MoGaSb (I4mm)

MoGaSb was built from MoAlSb (I4mm) by replacing Al by Ga.

r2SCAN: meta-GGA DFT (our DFT code), gave the structure
PBEsol: plane-wave DFT (our DFT code), relaxed for itself

Computing times, on virtual CPUs of a shared AMD EPYC server
Method | k-points | One run
r2SCAN (our DFT code) | 11×11×11 | 37 s on 1 CPU
PBEsol (our DFT code) | 11×11×11 | 29 s on 1 CPU
TM (VASP) | 11×11×11 | not given
r2SCAN+D3(BJ)+SOC (our DFT code) | 11×11×11 | 77 s on 1 CPU
HSE06 (our DFT code) | 9×9×9 | 39 s on 4 CPUs
One run is the wall time to compute the 3-atom cell from scratch, at fixed geometry with those k-points, plus any analysis of its bands, orbitals and charges, which differs between methods.

The plasma energy is the unscreened one, from the bands' slopes on the Fermi surface, which was sampled on a fine grid of its own, and not on the k-mesh. It is not the plasmon's energy, which is shifted by transitions between bands. Among metals that have been measured, Drude fits to optical data mostly come within 10% of such values for simple and noble metals. They are up to about 40% lower for transition metals and their compounds, and lower still for strongly correlated ones. The mean over directions is a root mean square. The product ρλ of resistivity and mean free path follows from the Fermi surface alone, which was sampled on a fine grid of its own, and not on the k-mesh. It assumes one mean free path λ for all electrons, and gives neither ρ nor λ by itself. The smaller it is, the less resistivity a thin film's or wire's surfaces add. As a guide to real films it is rough: among metals that have been measured, fits to resistivity against thickness match it for some, and are larger for most, at times tenfold. The mean over directions is a harmonic one.

Property | r2SCAN | PBEsol
Formation energy (eV/atom) | −0.028 | −0.095
Volume per atom (Å³) | 17.20 | 16.92
Drude plasma energy (mean over directions), in eV | 1.54 | 1.83
Resistivity times mean free path, ρλ (mean over directions), in 10⁻¹⁶ Ω m² | 84.2 | 58.8

It has no band gap in r2SCAN, and the states at the Fermi level are mainly Mo d. It has none in HSE06 either. TM in the program VASP disagrees on the formation energy, giving −0.220 eV/atom.

At 0 K, r2SCAN finds no imaginary vibration in a supercell of 192 atoms.

{"space_group": "I4mm (No. 107)", "abc_angstrom": [3.461, 3.461, 8.617], "angles": [90, 90, 90], "sites": [["Ga", "2a", 0, 0, 0.6565], ["Mo", "2a", 0, 0, 0.0003], ["Sb", "2a", 0, 0, 0.3366]]}